Relaxed structures: Al2O3

Films of Al2O3 with (010) faces were cut to different thicknesses. Each has the bulk's composition, and bare surfaces. The in-plane lattice was held at the bulk's, and all atoms relaxed.

Al2O3 (C2/c), relaxed in HSE06 (our DFT code):
{"group": "C2/c", "cell": {"a": 8.756, "b": 5.703, "c": 5.087, "beta": 114.1}, "sites": [["Al", "8f", 0.1648, 0.0906, 0.0788], ["O", "4e", 0, 0.0406, 0.25], ["O", "8f", 0.2158, 0.3896, 0.1532]]}

Al2O3 (C2/c), relaxed in r2SCAN (our DFT code):
{"group": "C2/c", "cell": {"a": 8.741, "b": 5.706, "c": 5.091, "beta": 114.39}, "sites": [["Al", "8f", 0.1652, 0.0909, 0.0797], ["O", "4e", 0, 0.0413, 0.25], ["O", "8f", 0.2141, 0.3906, 0.1507]]}

Al2O3 (C2/c), relaxed in r2SCAN+D3(BJ)-ATM (our DFT code):
{"group": "C2/c", "cell": {"a": 8.701, "b": 5.698, "c": 5.083, "beta": 114.63}, "sites": [["Al", "8f", 0.1656, 0.091, 0.0807], ["O", "4e", 0, 0.042, 0.25], ["O", "8f", 0.2123, 0.3917, 0.1479]]}

Al2O3 (C2/c), relaxed in LDA (CP2K):
{"group": "C2/c", "cell": {"a": 8.655, "b": 5.677, "c": 5.044, "beta": 114.54}, "sites": [["Al", "8f", 0.1651, 0.0921, 0.0808], ["O", "4e", 0, 0.0435, 0.25], ["O", "8f", 0.2132, 0.3922, 0.1479]]}

The (010) surface of Al2O3 (C2/c), 5.7 Å film, relaxed in HSE06 (our DFT code):
20
Lattice="8.1356 -0.0031 0 -0.944 4.999 0 0 0 17.1191" pbc="T T F"
O 1.437 2.976 6.331
O 5.283 4.519 6.331
O 3.832 1.248 6.787
Al 4.784 2.979 6.85
Al 1.935 4.516 6.85
Al 5.407 0.418 7.572
Al 2.257 2.079 7.572
O 3.36 3.748 7.7
O 1.691 0.358 7.773
O 5.972 2.139 7.773
O 5.759 0.356 9.346
O 1.905 2.14 9.346
O -0.708 3.749 9.419
Al 1.339 0.419 9.547
Al 6.324 2.077 9.547
O -0.236 1.25 10.332
Al 0.717 2.981 10.269
Al 6.003 4.514 10.269
O 5.505 2.975 10.788
O 1.215 4.521 10.788

The (010) surface of Al2O3 (C2/c), 5.7 Å film, relaxed in PBEsol (our DFT code):
20
Lattice="8.1307 -0.0008 0 -0.942 5.0133 0 0 0 17.1191" pbc="T T F"
O 1.427 2.985 6.317
O 5.29 4.534 6.317
O 3.83 1.253 6.779
Al 4.787 2.986 6.84
Al 1.931 4.533 6.84
Al 5.407 0.414 7.572
Al 2.253 2.092 7.572
O 3.359 3.76 7.712
O 1.669 0.366 7.758
O 5.991 2.139 7.758
O 5.734 0.366 9.361
O 1.926 2.14 9.361
O -0.707 3.76 9.407
Al 1.342 0.414 9.547
Al 6.318 2.092 9.547
O -0.236 1.253 10.34
Al 0.722 2.986 10.279
Al 5.996 4.533 10.279
O 5.493 2.984 10.802
O 1.225 4.535 10.802

The (010) surface of Al2O3 (C2/c), 5.7 Å film, relaxed in r2SCAN (our DFT code):
20
Lattice="8.0976 0.005 0 -0.9347 5.0041 0 0 0 17.1191" pbc="T T F"
O 1.409 2.978 6.337
O 5.286 4.533 6.337
O 3.815 1.253 6.786
Al 4.78 2.989 6.846
Al 1.915 4.522 6.846
Al 5.384 0.422 7.572
Al 2.247 2.085 7.572
O 3.348 3.756 7.692
O 1.663 0.365 7.767
O 5.967 2.142 7.767
O 5.712 0.367 9.352
O 1.918 2.14 9.352
O -0.701 3.753 9.427
Al 1.335 0.42 9.547
Al 6.296 2.087 9.547
O -0.234 1.251 10.333
Al 0.731 2.987 10.273
Al 5.964 4.524 10.273
O 5.458 2.98 10.782
O 1.237 4.531 10.782

The (010) surface of Al2O3 (C2/c), 5.7 Å film, relaxed in r2SCAN+D3(BJ)-ATM (our DFT code):
20
Lattice="8.0431 0.0085 0 -0.9262 4.9978 0 0 0 17.1191" pbc="T T F"
O 1.384 2.974 6.337
O 5.27 4.531 6.337
O 3.79 1.254 6.781
Al 4.761 2.988 6.841
Al 1.893 4.518 6.841
Al 5.352 0.423 7.57
Al 2.228 2.084 7.57
O 3.327 3.753 7.685
O 1.637 0.368 7.765
O 5.943 2.139 7.765
O 5.659 0.372 9.354
O 1.921 2.135 9.354
O -0.695 3.748 9.434
Al 1.331 0.419 9.549
Al 6.249 2.089 9.549
O -0.232 1.249 10.338
Al 0.739 2.983 10.278
Al 5.915 4.522 10.278
O 5.405 2.978 10.782
O 1.249 4.527 10.782

The (010) surface of Al2O3 (C2/c), 5.7 Å film, relaxed in LDA (CP2K):
20
Lattice="8.0058 0.0112 0 -0.9202 4.9592 0 0 0 17.1191" pbc="T T F"
O 1.391 2.955 6.35
O 5.235 4.495 6.35
O 3.773 1.245 6.798
Al 4.733 2.958 6.843
Al 1.893 4.492 6.843
Al 5.327 0.41 7.589
Al 2.218 2.081 7.589
O 3.313 3.725 7.707
O 1.628 0.375 7.757
O 5.918 2.116 7.757
O 5.631 0.38 9.362
O 1.915 2.11 9.362
O -0.69 3.719 9.412
Al 1.324 0.405 9.531
Al 6.221 2.086 9.531
O -0.23 1.24 10.321
Al 0.73 2.953 10.276
Al 5.896 4.497 10.276
O 5.394 2.96 10.769
O 1.232 4.489 10.769

The (010) surface of Al2O3 (C2/c), 8.6 Å film, relaxed in HSE06 (our DFT code):
30
Lattice="8.1356 -0.0031 0 -0.944 4.999 0 0 0 19.9858" pbc="T T F"
O 1.437 3.012 6.332
O 5.283 4.483 6.332
O 3.832 1.248 6.83
Al 4.783 2.949 6.866
Al 1.937 4.546 6.866
Al 5.432 0.377 7.592
Al 2.231 2.119 7.592
O 3.36 3.748 7.713
O 1.647 0.381 7.754
O 6.016 2.115 7.754
O 5.83 0.287 9.337
O 1.833 2.21 9.337
Al 1.236 0.468 9.484
Al 6.428 2.029 9.484
O -0.708 3.749 9.705
O -0.236 1.25 10.281
Al 0.764 2.967 10.502
Al 5.956 4.528 10.502
O 5.358 2.786 10.649
O 1.361 4.709 10.649
O 1.175 2.881 12.232
O 5.544 4.615 12.232
O 3.832 1.248 12.273
Al 4.96 2.877 12.394
Al 1.759 4.619 12.394
Al 5.255 0.449 13.12
Al 2.409 2.047 13.12
O 3.36 3.748 13.156
O 1.909 0.513 13.654
O 5.755 1.984 13.654

The (010) surface of Al2O3 (C2/c), 8.6 Å film, relaxed in PBEsol (our DFT code):
30
Lattice="8.1307 -0.0008 0 -0.942 5.0133 0 0 0 19.9858" pbc="T T F"
O 1.43 3.015 6.309
O 5.287 4.504 6.309
O 3.83 1.253 6.816
Al 4.784 2.961 6.849
Al 1.934 4.559 6.849
Al 5.431 0.379 7.585
Al 2.228 2.127 7.585
O 1.627 0.383 7.732
O 6.032 2.123 7.732
O 3.359 3.76 7.72
O 5.812 0.301 9.342
O 1.848 2.204 9.342
Al 1.239 0.459 9.477
Al 6.421 2.047 9.477
O -0.707 3.76 9.694
O -0.236 1.253 10.292
Al 0.768 2.965 10.509
Al 5.95 4.554 10.509
O 5.341 2.808 10.644
O 1.377 4.711 10.644
O 3.83 1.253 12.266
O 1.156 2.889 12.254
O 5.561 4.63 12.254
Al 4.96 2.886 12.401
Al 1.757 4.633 12.401
Al 5.255 0.454 13.137
Al 2.405 2.052 13.137
O 3.359 3.76 13.169
O 1.901 0.509 13.676
O 5.758 1.997 13.676

The (010) surface of Al2O3 (C2/c), 8.6 Å film, relaxed in r2SCAN (our DFT code):
30
Lattice="8.0976 0.005 0 -0.9347 5.0041 0 0 0 19.9858" pbc="T T F"
O 1.412 3.012 6.336
O 5.283 4.499 6.336
O 3.815 1.253 6.828
Al 4.777 2.96 6.86
Al 1.919 4.551 6.86
Al 5.407 0.383 7.593
Al 2.223 2.124 7.593
O 1.623 0.386 7.748
O 6.008 2.121 7.748
O 3.348 3.756 7.706
O 5.783 0.3 9.345
O 1.848 2.207 9.345
Al 1.237 0.466 9.484
Al 6.393 2.041 9.484
O -0.701 3.753 9.702
O -0.234 1.251 10.284
Al 0.77 2.968 10.502
Al 5.926 4.543 10.502
O 5.315 2.802 10.641
O 1.38 4.709 10.641
O 1.155 2.888 12.238
O 5.54 4.623 12.238
O 3.815 1.253 12.279
Al 4.94 2.885 12.393
Al 1.756 4.626 12.393
Al 5.244 0.458 13.126
Al 2.386 2.049 13.126
O 3.348 3.756 13.158
O 1.88 0.51 13.65
O 5.751 1.997 13.65

The (010) surface of Al2O3 (C2/c), 8.6 Å film, relaxed in r2SCAN+D3(BJ)-ATM (our DFT code):
30
Lattice="8.0431 0.0085 0 -0.9262 4.9978 0 0 0 19.9858" pbc="T T F"
O 1.387 3.007 6.338
O 5.267 4.498 6.338
O 3.79 1.254 6.824
Al 4.756 2.959 6.856
Al 1.897 4.546 6.856
Al 5.375 0.384 7.593
Al 2.206 2.123 7.593
O 1.598 0.389 7.747
O 5.982 2.118 7.747
O 3.327 3.753 7.701
O 5.728 0.306 9.349
O 1.852 2.201 9.349
Al 1.234 0.464 9.485
Al 6.346 2.043 9.485
O -0.695 3.748 9.7
O -0.232 1.249 10.286
Al 0.771 2.963 10.501
Al 5.882 4.542 10.501
O 5.265 2.805 10.637
O 1.389 4.7 10.637
O 1.134 2.888 12.239
O 5.519 4.617 12.239
O 3.79 1.254 12.285
Al 4.911 2.883 12.392
Al 1.742 4.622 12.392
Al 5.219 0.46 13.129
Al 2.361 2.048 13.129
O 3.327 3.753 13.161
O 1.85 0.509 13.648
O 5.73 1.999 13.648

The (010) surface of Al2O3 (C2/c), 8.6 Å film, relaxed in LDA (CP2K):
30
Lattice="8.0058 0.0112 0 -0.9202 4.9592 0 0 0 19.9858" pbc="T T F"
O 1.397 2.984 6.355
O 5.229 4.466 6.355
O 3.773 1.245 6.849
Al 4.729 2.934 6.866
Al 1.897 4.516 6.866
Al 5.348 0.377 7.616
Al 2.197 2.114 7.616
O 1.588 0.391 7.747
O 5.957 2.1 7.747
O 3.313 3.725 7.73
O 5.706 0.317 9.36
O 1.84 2.174 9.36
Al 1.225 0.451 9.478
Al 6.321 2.04 9.478
O -0.69 3.719 9.693
O -0.23 1.24 10.292
Al 0.765 2.93 10.508
Al 5.861 4.52 10.508
O 5.245 2.797 10.626
O 1.38 4.653 10.626
O 1.128 2.871 12.239
O 5.497 4.579 12.239
O 3.773 1.245 12.256
Al 4.888 2.856 12.37
Al 1.737 4.594 12.37
Al 5.189 0.455 13.119
Al 2.357 2.036 13.119
O 3.313 3.725 13.137
O 1.857 0.504 13.631
O 5.689 1.986 13.631

The (010) surface of Al2O3 (C2/c), 11.5 Å film, relaxed in HSE06 (our DFT code):
40
Lattice="8.1356 -0.0031 0 -0.944 4.999 0 0 0 22.8525" pbc="T T F"
O 1.443 2.999 6.34
O 5.276 4.497 6.34
O 3.832 1.248 6.847
Al 4.781 2.962 6.879
Al 1.939 4.533 6.879
Al 5.43 0.394 7.6
Al 2.234 2.103 7.6
O 3.36 3.748 7.728
O 1.643 0.362 7.762
O 6.021 2.134 7.762
O 5.823 0.31 9.343
O 1.841 2.187 9.343
Al 1.244 0.447 9.496
Al 6.42 2.049 9.496
O -0.708 3.749 9.762
O -0.236 1.25 10.283
Al 0.78 2.932 10.524
Al 5.94 4.563 10.524
O 5.302 2.808 10.627
O 1.418 4.687 10.627
O 1.234 2.81 12.225
O 5.486 4.686 12.225
Al 4.847 2.931 12.329
Al 1.872 4.564 12.329
O 3.832 1.248 12.57
O 3.36 3.748 13.091
Al 5.312 0.445 13.357
Al 2.352 2.051 13.357
O 1.755 0.311 13.509
O 5.909 2.185 13.509
O 5.711 0.36 15.091
O 1.953 2.136 15.091
O -0.708 3.749 15.124
Al 1.362 0.395 15.252
Al 6.301 2.101 15.252
O -0.236 1.25 16.005
Al 0.713 2.964 15.973
Al 6.007 4.531 15.973
O 5.511 2.997 16.512
O 1.208 4.498 16.512

The (010) surface of Al2O3 (C2/c), 11.5 Å film, relaxed in PBEsol (our DFT code):
40
Lattice="8.1307 -0.0008 0 -0.942 5.0133 0 0 0 22.8525" pbc="T T F"
O 1.436 3.004 6.31
O 5.282 4.515 6.31
O 3.83 1.253 6.825
Al 4.781 2.972 6.854
Al 1.936 4.547 6.854
Al 5.43 0.394 7.585
Al 2.23 2.112 7.585
O 1.623 0.366 7.733
O 6.036 2.14 7.733
O 3.359 3.76 7.726
O 5.805 0.321 9.34
O 1.855 2.185 9.34
Al 1.245 0.441 9.481
Al 6.414 2.065 9.481
O -0.707 3.76 9.744
O -0.236 1.253 10.286
Al 0.784 2.935 10.523
Al 5.933 4.584 10.523
O 5.286 2.824 10.614
O 1.432 4.695 10.614
O 1.221 2.825 12.238
O 5.497 4.694 12.238
Al 4.85 2.935 12.329
Al 1.868 4.585 12.329
O 3.83 1.253 12.566
O 3.359 3.76 13.109
Al 5.311 0.441 13.372
Al 2.349 2.065 13.372
O 1.74 0.321 13.512
O 5.92 2.184 13.512
O 5.689 0.365 15.12
O 1.971 2.14 15.12
O -0.707 3.76 15.127
Al 1.364 0.394 15.268
Al 6.295 2.112 15.268
O -0.236 1.253 16.028
Al 0.716 2.973 15.999
Al 6.002 4.546 15.999
O 5.501 3.004 16.543
O 1.216 4.516 16.543

The (010) surface of Al2O3 (C2/c), 11.5 Å film, relaxed in r2SCAN (our DFT code):
40
Lattice="8.0976 0.005 0 -0.9347 5.0041 0 0 0 22.8525" pbc="T T F"
O 1.418 2.999 6.343
O 5.277 4.512 6.343
O 3.815 1.253 6.844
Al 4.775 2.973 6.872
Al 1.921 4.538 6.872
Al 5.405 0.398 7.601
Al 2.225 2.109 7.601
O 3.348 3.756 7.72
O 1.619 0.368 7.755
O 6.011 2.139 7.755
O 5.776 0.321 9.351
O 1.854 2.186 9.351
Al 1.243 0.446 9.494
Al 6.387 2.061 9.494
O -0.701 3.753 9.757
O -0.234 1.251 10.284
Al 0.784 2.934 10.524
Al 5.912 4.577 10.524
O 5.263 2.821 10.62
O 1.432 4.69 10.62
O 1.214 2.819 12.233
O 5.481 4.692 12.233
Al 4.833 2.936 12.329
Al 1.863 4.575 12.329
O 3.815 1.253 12.568
O 3.348 3.756 13.095
Al 5.292 0.449 13.358
Al 2.338 2.058 13.358
O 1.727 0.319 13.502
O 5.903 2.188 13.502
O 5.668 0.371 15.097
O 1.963 2.136 15.097
O -0.701 3.753 15.132
Al 1.356 0.396 15.252
Al 6.274 2.111 15.252
O -0.234 1.251 16.009
Al 0.726 2.97 15.981
Al 5.97 4.541 15.981
O 5.467 3.002 16.509
O 1.229 4.509 16.509

The (010) surface of Al2O3 (C2/c), 11.5 Å film, relaxed in r2SCAN+D3(BJ)-ATM (our DFT code):
40
Lattice="8.0431 0.0085 0 -0.9262 4.9978 0 0 0 22.8525" pbc="T T F"
O 1.393 2.996 6.347
O 5.261 4.51 6.347
O 3.79 1.254 6.842
Al 4.754 2.97 6.87
Al 1.9 4.535 6.87
Al 5.373 0.398 7.603
Al 2.207 2.109 7.603
O 3.327 3.753 7.717
O 1.593 0.372 7.755
O 5.987 2.135 7.755
O 5.722 0.327 9.356
O 1.858 2.18 9.356
Al 1.24 0.445 9.496
Al 6.34 2.063 9.496
O -0.695 3.748 9.756
O -0.232 1.249 10.288
Al 0.785 2.929 10.525
Al 5.869 4.576 10.525
O 5.215 2.824 10.616
O 1.439 4.681 10.616
O 1.193 2.82 12.236
O 5.461 4.685 12.236
Al 4.806 2.933 12.328
Al 1.848 4.572 12.328
O 3.79 1.254 12.564
O 3.327 3.753 13.097
Al 5.262 0.449 13.356
Al 2.318 2.059 13.356
O 1.701 0.323 13.496
O 5.879 2.185 13.496
O 5.615 0.376 15.098
O 1.965 2.131 15.098
O -0.695 3.748 15.136
Al 1.351 0.394 15.25
Al 6.229 2.113 15.25
O -0.232 1.249 16.011
Al 0.733 2.966 15.983
Al 5.921 4.539 15.983
O 5.415 3 16.505
O 1.239 4.505 16.505

The (010) surface of Al2O3 (C2/c), 11.5 Å film, relaxed in LDA (CP2K):
40
Lattice="8.0058 0.0112 0 -0.9202 4.9592 0 0 0 22.8525" pbc="T T F"
O 1.403 2.973 6.369
O 5.223 4.477 6.369
O 3.773 1.245 6.873
Al 4.726 2.946 6.887
Al 1.899 4.504 6.887
Al 5.347 0.39 7.631
Al 2.199 2.1 7.631
O 1.586 0.375 7.763
O 5.96 2.116 7.763
O 3.313 3.725 7.752
O 5.7 0.334 9.372
O 1.845 2.157 9.372
Al 1.23 0.436 9.497
Al 6.316 2.055 9.497
O -0.69 3.719 9.752
O -0.23 1.24 10.303
Al 0.778 2.902 10.536
Al 5.847 4.548 10.536
O 5.197 2.811 10.615
O 1.428 4.639 10.615
O 1.194 2.805 12.238
O 5.431 4.645 12.238
Al 4.781 2.907 12.316
Al 1.845 4.543 12.316
O 3.773 1.245 12.55
O 3.313 3.725 13.1
Al 5.233 0.441 13.356
Al 2.313 2.05 13.356
O 1.698 0.328 13.481
O 5.848 2.163 13.481
O 5.589 0.38 15.089
O 1.957 2.11 15.089
O -0.69 3.719 15.1
Al 1.344 0.385 15.222
Al 6.202 2.106 15.222
O -0.23 1.24 15.979
Al 0.723 2.94 15.966
Al 5.902 4.51 15.966
O 5.406 2.979 16.483
O 1.22 4.471 16.483
